Relaxed structures: VBO3

Biaxial strain was applied to VBO3 in the (0001) plane. Positive strain is tensile. The atoms and the rest of the lattice relaxed, so that the only stress is the imposed one.

VBO3 (R-3c), -2.4% biaxial strain in the (0001) plane, spin-polarized, relaxed in PBEsol (Quantum ESPRESSO):
{"group": "R-3c", "cell": {"a": 4.487, "c": 14.801}, "sites": [["B", "6a", 0, 0, 0.25], ["O", "18e", 0, 0.3064, 0.25], ["V", "6b", 0, 0, 0]]}

VBO3 (R-3c), -1.2% biaxial strain in the (0001) plane, spin-polarized, relaxed in PBEsol (Quantum ESPRESSO):
{"group": "R-3c", "cell": {"a": 4.542, "c": 14.595}, "sites": [["B", "6a", 0, 0, 0.25], ["O", "18e", 0, 0.3037, 0.25], ["V", "6b", 0, 0, 0]]}

VBO3 (R-3c), +1.2% biaxial strain in the (0001) plane, spin-polarized, relaxed in PBEsol (Quantum ESPRESSO):
{"group": "R-3c", "cell": {"a": 4.653, "c": 14.199}, "sites": [["B", "6a", 0, 0, 0.25], ["O", "18e", 0, 0.2985, 0.25], ["V", "6b", 0, 0, 0]]}

VBO3 (R-3c), +2.4% biaxial strain in the (0001) plane, spin-polarized, relaxed in PBEsol (Quantum ESPRESSO):
{"group": "R-3c", "cell": {"a": 4.708, "c": 14.015}, "sites": [["B", "6a", 0, 0, 0.25], ["O", "18e", 0, 0.296, 0.75], ["V", "6b", 0, 0, 0]]}

VBO3 (R-3c), +2.4% biaxial strain in the (0001) plane, other dimensions held, spin-polarized, relaxed in PBEsol (Quantum ESPRESSO):
{"group": "R-3c", "cell": {"a": 4.708, "c": 14.393}, "sites": [["B", "6a", 0, 0, 0.25], ["O", "18e", 0, 0.2966, 0.75], ["V", "6b", 0, 0, 0]]}
